Relaxed structures: ZnSiO3

Films of ZnSiO3 with (100) faces were cut to different thicknesses. Each has the bulk's composition, and bare surfaces. Indices refer to the conventional cell of the ordered crystal (C2/m). The in-plane lattice was held at the bulk's, and all atoms relaxed.

The (100) surface of ZnSiO3 (C2/m), 5.0 Å film, relaxed in PBE:
10
Lattice="7.629 0 0 0 2.8051 0 0 0 16.6795" pbc="T T F"
O 2.678 1.403 6.828
Zn 4.543 1.403 7.154
O 0.579 0 7.582
Si 2.274 0 7.987
O 6.128 1.403 8.093
O 3.878 0 8.587
Si 0.102 1.403 8.692
O 1.798 1.403 9.098
Zn 5.463 0 9.526
O 7.328 0 9.852

The (100) surface of ZnSiO3 (C2/m), 10.0 Å film, relaxed in PBE:
20
Lattice="7.629 0 0 0 2.8051 0 0 0 21.6611" pbc="T T F"
O 2.399 1.403 6.696
Zn 4.363 1.403 7.229
O 0.233 0 7.618
Si 2.015 0 7.817
O 3.636 0 8.41
O 5.852 1.403 8.499
Si 7.536 1.403 8.782
O 1.623 1.403 8.978
Zn 5.007 0 9.776
O 7.338 0 9.983
O 5.044 0 11.678
Zn 7.374 0 11.885
O 3.13 1.403 12.683
Si 4.846 1.403 12.879
O 6.53 1.403 13.162
O 1.117 0 13.251
Si 2.738 0 13.844
O 4.519 0 14.043
Zn 0.39 1.403 14.432
O 2.354 1.403 14.966

The (100) surface of ZnSiO3 (C2/m), 14.9 Å film, relaxed in PBE:
30
Lattice="7.629 0 0 0 2.8051 0 0 0 26.6427" pbc="T T F"
O 2.378 1.403 6.674
Zn 4.408 1.403 7.189
O 0.254 0 7.682
Si 2.036 0 7.791
O 3.683 0 8.319
O 5.904 1.403 8.539
Si 7.593 1.403 8.854
O 1.688 1.403 8.989
Zn 5.043 0 9.726
O 7.394 0 10.074
O 4.623 0 11.547
Zn 7.429 0 11.998
Si 4.574 1.403 12.704
O 2.769 1.403 12.756
O 6.304 1.403 12.922
O 0.825 0 13.721
Si 2.555 0 13.939
O 4.36 0 13.886
Zn 7.329 1.403 14.644
O 2.506 1.403 15.096
O 7.364 1.403 16.568
Zn 2.086 1.403 16.916
O 5.441 0 17.653
Si 7.165 0 17.788
O 1.224 0 18.104
O 3.446 1.403 18.324
Si 5.093 1.403 18.852
O 6.875 1.403 18.96
Zn 2.72 0 19.454
O 4.751 0 19.969

The (100) surface of ZnSiO3 (C2/m), 19.9 Å film, relaxed in PBE:
40
Lattice="7.629 0 0 0 2.8051 0 0 0 31.6242" pbc="T T F"
O 2.375 1.403 6.674
Zn 4.405 1.403 7.194
O 0.248 0 7.679
Si 2.032 0 7.789
O 3.678 0 8.322
O 5.898 1.403 8.545
Si 7.588 1.403 8.851
O 1.682 1.403 8.988
Zn 5.038 0 9.736
O 7.391 0 10.071
O 4.573 0 11.55
Zn 7.457 0 11.99
Si 4.564 1.403 12.705
O 2.763 1.403 12.815
O 6.301 1.403 12.867
O 0.83 0 13.741
O 4.374 0 13.902
Si 2.562 0 13.994
Zn 7.299 1.403 14.596
O 2.508 1.403 15.167
O 6.997 1.403 16.457
Zn 2.206 1.403 17.029
Si 6.943 0 17.631
O 5.131 0 17.722
O 1.046 0 17.883
O 3.204 1.403 18.758
O 6.743 1.403 18.809
Si 4.942 1.403 18.919
Zn 2.048 0 19.634
O 4.932 0 20.075
O 2.115 0 21.554
Zn 4.468 0 21.888
O 0.194 1.403 22.636
Si 1.917 1.403 22.773
O 3.607 1.403 23.079
O 5.828 0 23.302
Si 7.473 0 23.835
O 1.628 0 23.945
Zn 5.1 1.403 24.431
O 7.131 1.403 24.95
